Relaxed structures: RuPd3Ni2Si3

In RuPd3Ni2Si3, every Ni atom was replaced by Co, Ir or Pt. Each began in the structure of RuPd3Ni2Si3, and the atoms and the lattice relaxed within its symmetry.

RuPd3Ni2Si3 (Amm2), relaxed in PBEsol (our DFT code):
{"group": "Amm2", "cell": {"a": 3.579, "b": 10.403, "c": 6.195}, "sites": [["Ni", "4d", 0, 0.1272, 0.128], ["Pd", "2b", 0.5, 0, 0.3854], ["Pd", "4e", 0.5, 0.2114, 0.8087], ["Ru", "2a", 0, 0, 0.7463], ["Si", "2b", 0.5, 0, 0.9982], ["Si", "4d", 0, 0.1677, 0.4983]]}

RuPd3Ni2Si3 (Amm2), relaxed in BEEF-vdW (VASP):
{"group": "Amm2", "cell": {"a": 3.639, "b": 10.592, "c": 6.272}, "sites": [["Ni", "4d", 0, 0.1271, 0.128], ["Pd", "2b", 0.5, 0, 0.3854], ["Pd", "4e", 0.5, 0.2115, 0.8089], ["Ru", "2a", 0, 0, 0.7457], ["Si", "2b", 0.5, 0, 0.9962], ["Si", "4d", 0, 0.1674, 0.4995]]}

RuPd3Ni2Si3 (Amm2), relaxed in HSE06 (our DFT code):
{"group": "Amm2", "cell": {"a": 3.581, "b": 10.45, "c": 6.184}, "sites": [["Ni", "4d", 0, 0.1276, 0.1286], ["Pd", "2b", 0.5, 0, 0.3832], ["Pd", "4e", 0.5, 0.2113, 0.8103], ["Ru", "2a", 0, 0, 0.7444], ["Si", "2b", 0.5, 0, 0.9951], ["Si", "4d", 0, 0.1681, 0.4997]]}

RuPd3Co2Si3 (Amm2), spin-polarized, relaxed in PBEsol (our DFT code):
{"group": "Amm2", "cell": {"a": 3.632, "b": 10.31, "c": 6.13}, "sites": [["Co", "4d", 0, 0.1254, 0.1282], ["Pd", "2b", 0.5, 0, 0.3925], ["Pd", "4e", 0.5, 0.2096, 0.8051], ["Ru", "2a", 0, 0, 0.747], ["Si", "2b", 0.5, 0, 0.0027], ["Si", "4d", 0, 0.1698, 0.4957]]}

RuPd3Co2Si3 (Amm2), spin-polarized, relaxed in BEEF-vdW (VASP) (doubtful):
{"group": "Amm2", "cell": {"a": 3.672, "b": 10.547, "c": 6.239}, "sites": [["Co", "4d", 0, 0.1247, 0.1273], ["Pd", "2b", 0.5, 0, 0.3887], ["Pd", "4e", 0.5, 0.2101, 0.8084], ["Ru", "2a", 0, 0, 0.7457], ["Si", "2b", 0.5, 0, 0.998], ["Si", "4d", 0, 0.1688, 0.4981]]}

RuPd3Ir2Si3 (Amm2), relaxed in PBEsol (our DFT code):
{"group": "Amm2", "cell": {"a": 3.677, "b": 10.906, "c": 6.226}, "sites": [["Ir", "4d", 0, 0.1328, 0.8689], ["Pd", "2b", 0.5, 0, 0.5958], ["Pd", "4e", 0.5, 0.1944, 0.2102], ["Ru", "2a", 0, 0, 0.2544], ["Si", "2b", 0.5, 0, 0.9967], ["Si", "4d", 0, 0.1649, 0.4975]]}

RuPd3Ir2Si3 (Amm2), relaxed in BEEF-vdW (VASP):
{"group": "Amm2", "cell": {"a": 3.756, "b": 11.025, "c": 6.301}, "sites": [["Ir", "4d", 0, 0.1328, 0.8682], ["Pd", "2b", 0.5, 0, 0.5942], ["Pd", "4e", 0.5, 0.1945, 0.2116], ["Ru", "2a", 0, 0, 0.2544], ["Si", "2b", 0.5, 0, 0.9967], ["Si", "4d", 0, 0.1652, 0.4975]]}

RuPd3Pt2Si3 (Amm2), relaxed in r2SCAN (our DFT code):
{"group": "Amm2", "cell": {"a": 3.706, "b": 11.144, "c": 6.241}, "sites": [["Pd", "2b", 0.5, 0, 0.6045], ["Pd", "4e", 0.5, 0.1933, 0.2144], ["Pt", "4d", 0, 0.1344, 0.8633], ["Ru", "2a", 0, 0, 0.2557], ["Si", "2b", 0.5, 0, 0.0072], ["Si", "4d", 0, 0.1641, 0.4886]]}

RuPd3Pt2Si3 (Amm2), relaxed in BEEF-vdW (VASP):
{"group": "Amm2", "cell": {"a": 3.736, "b": 11.248, "c": 6.321}, "sites": [["Pd", "2b", 0.5, 0, 0.6029], ["Pd", "4e", 0.5, 0.1954, 0.2114], ["Pt", "4d", 0, 0.1338, 0.8646], ["Ru", "2a", 0, 0, 0.2567], ["Si", "2b", 0.5, 0, 0.0091], ["Si", "4d", 0, 0.164, 0.4896]]}

RuPd3Pt2Si3 (Amm2), relaxed in HSE06 (our DFT code):
{"group": "Amm2", "cell": {"a": 3.668, "b": 11.139, "c": 6.235}, "sites": [["Pd", "2b", 0.5, 0, 0.6063], ["Pd", "4e", 0.5, 0.195, 0.2106], ["Pt", "4d", 0, 0.1343, 0.8641], ["Ru", "2a", 0, 0, 0.2573], ["Si", "2b", 0.5, 0, 0.0103], ["Si", "4d", 0, 0.1639, 0.4883]]}

RuPd3Ir2Si3 (Amm2), held on the lattice of RuPd3Ni2Si3, relaxed in r2SCAN (our DFT code):
{"group": "Amm2", "cell": {"a": 3.603, "b": 10.434, "c": 6.217}, "sites": [["Ir", "4d", 0, 0.1325, 0.1309], ["Pd", "2b", 0.5, 0, 0.4043], ["Pd", "4e", 0.5, 0.1975, 0.7949], ["Ru", "2a", 0, 0, 0.7453], ["Si", "2b", 0.5, 0, 0.0011], ["Si", "4d", 0, 0.163, 0.4988]]}

RuPd3Ir2Si3 (Amm2), held on the lattice of RuPd3Ni2Si3, relaxed in PBEsol (our DFT code):
{"group": "Amm2", "cell": {"a": 3.579, "b": 10.403, "c": 6.195}, "sites": [["Ir", "4d", 0, 0.1322, 0.1301], ["Pd", "2b", 0.5, 0, 0.4039], ["Pd", "4e", 0.5, 0.199, 0.7966], ["Ru", "2a", 0, 0, 0.7451], ["Si", "2b", 0.5, 0, 0], ["Si", "4d", 0, 0.1628, 0.4988]]}

RuPd3Ir2Si3 (Amm2), held on the lattice of RuPd3Ni2Si3, relaxed in BEEF-vdW (VASP):
{"group": "Amm2", "cell": {"a": 3.639, "b": 10.592, "c": 6.272}, "sites": [["Ir", "4d", 0, 0.1322, 0.1305], ["Pd", "2b", 0.5, 0, 0.4054], ["Pd", "4e", 0.5, 0.1984, 0.7946], ["Ru", "2a", 0, 0, 0.745], ["Si", "2b", 0.5, 0, 0.0008], ["Si", "4d", 0, 0.1634, 0.4992]]}
